Crystal record: Be2Cd4SeTe5 (P3m1)

Be2Cd4SeTe5 was derived from Mg2Cd4SeTe5 (P3m1; itself made from CdTe by substitution) by replacing Mg by Be.

How was it computed?
Structure relaxed by r2SCAN in our DFT code. Also run on that structure: the hybrid HSE06 (our DFT code).

Computing times, on virtual CPUs of a shared AMD EPYC server
Method | k-points | One run
r2SCAN (our DFT code) | 6×6×1 | 59 s on 1 CPU
HSE06 (our DFT code) | 4×4×1 | 62 s on 2 CPUs
One run is the wall time to compute the 12-atom cell from scratch, at fixed geometry with those k-points, plus any analysis of its bands, orbitals and charges, which differs between methods.

Spin-orbit coupling is left out of the properties listed below, though the crystal holds Te. For the thermal conductivity, force constants were fitted to randomly displaced supercells, with k-meshes of their own, for the phonons' Boltzmann equation with three-phonon, four-phonon and isotope scattering. The crystal is perfect, ordered and at its 0 K volume, and conduction and scattering by electrons are left out. With r2SCAN or PBEsol, half of about 90 measured crystals came within a fifth and nine in ten within a factor of 2, not counting the softest and most anharmonic, for which no value is given. A random alloy can conduct several times less than an ordered one, and tens of times less if its masses differ widely. A learned potential lacks long-range dipole forces, and is typically 10 to 25% from DFT.

What does the calculation predict?
Method | Band gap (eV) | Formation energy (eV/atom) | Volume per atom (Å³) | Mean lattice thermal conductivity at 300 K (W/(m K))
r2SCAN | 1.10 | −0.504 | 29.83 | 3.33
HSE06 | 1.49 | n/a | n/a | n/a

In r2SCAN the gap is direct; the valence edge is mainly Te p. Local-orbital LDA in the program GPAW disagrees on the band gap, giving 0.44 eV. PBEsol in the program VASP disagrees on the formation energy, giving −0.339 eV/atom.

What is known of its stability?
At 0 K, r2SCAN finds no imaginary vibration at the zone centre, though PBEsol in our DFT code finds a vibration that is very soft or unstable.

Where are the atoms?
data_Be2Cd4SeTe5
_symmetry_space_group_name_H-M 'P3m1'
_symmetry_Int_Tables_number 156
_cell_length_a 4.363
_cell_length_b 4.363
_cell_length_c 21.713
_cell_angle_alpha 90
_cell_angle_beta 90
_cell_angle_gamma 120
loop_
_atom_site_label
_atom_site_fract_x
_atom_site_fract_y
_atom_site_fract_z
Be1 0.6667 0.3333 0.8294
Be2 0.3333 0.6667 0.158
Se1 0.6667 0.3333 0.7281
Cd1 0 0 0.9921
Cd2 0.3333 0.6667 0.6869
Cd3 0 0 0.5032
Cd4 0.6667 0.3333 0.32
Te1 0 0 0.8629
Te2 0.3333 0.6667 0.5576
Te3 0 0 0.3746
Te4 0.6667 0.3333 0.1907
Te5 0.3333 0.6667 0.0464